Crystal record: Pt4ZnAu3 (Fmm2)

Pt4ZnAu3 was derived from PdAg (Pmmn) by replacing Ag by Zn, then replacing Pd by Pt, then replacing 75% of the Zn by Au in an ordered pattern.

We optimised the atoms and lattice with plane-wave r2SCAN in our DFT code, keeping the symmetry. For comparison we relaxed it with PBEsol (our DFT code), r2SCAN+SOC (our DFT code) and the machine-learned potential PET-OMAD-S.

Computing times, on virtual CPUs of a shared AMD EPYC server
Method | k-points | One run
r2SCAN (our DFT code) | 8×8×8 | 2.6 min on 1 CPU
r2SCAN (VASP) | 8×8×8 | not given
PBEsol (our DFT code) | 8×8×8 | 94 s on 1 CPU
r2SCAN+SOC (our DFT code) | 8×8×8 | 2.8 min on 2 CPUs
PET-OMAD-S | n/a | under 1 s on 1 CPU
One run is the wall time to compute the 8-atom cell from scratch, at fixed geometry with those k-points, plus any analysis of its bands, orbitals and charges, which differs between methods.

The density of states is a broadened average over interpolated bands, and can be 20% or more from the value at the Fermi level itself.

Property | r2SCAN | PBEsol | r2SCAN+SOC | PET-OMAD-S
Formation energy (eV/atom) | −0.094 | −0.081 | −0.093 | −0.070
Volume per atom (Å³) | 15.90 | 15.57 | 15.84 | 15.53
Bulk modulus (GPa) | 199 | 216 | n/a | 202
Density of states within 0.4 eV of E_F (states/eV per atom) | 0.70 | 0.76 | 0.62 | n/a
Shear modulus (GPa) | 38 | 44 | n/a | 37
Debye temperature from elasticity (K) | 192 | 205 | n/a | 187

It has no band gap in r2SCAN, and the states at the Fermi level are mainly Pt d.

At 0 K, PBEsol finds no imaginary vibration at the zone centre. Its r2SCAN energy of mixing from PtZn and PtAu in the Pmmn structure is −13 meV/atom.

data_Pt4ZnAu3
_symmetry_space_group_name_H-M 'Fmm2'
_symmetry_Int_Tables_number 42
_cell_length_a 5.604
_cell_length_b 7.948
_cell_length_c 11.422
_cell_angle_alpha 90
_cell_angle_beta 90
_cell_angle_gamma 90
loop_
_atom_site_label
_atom_site_fract_x
_atom_site_fract_y
_atom_site_fract_z
Pt1 0.25 0.25 0.4362
Pt2 0 0 0.5613
Pt3 0 0 0.0569
Au1 0.25 0.25 0.1869
Zn1 0 0 0.822
Au2 0 0 0.3136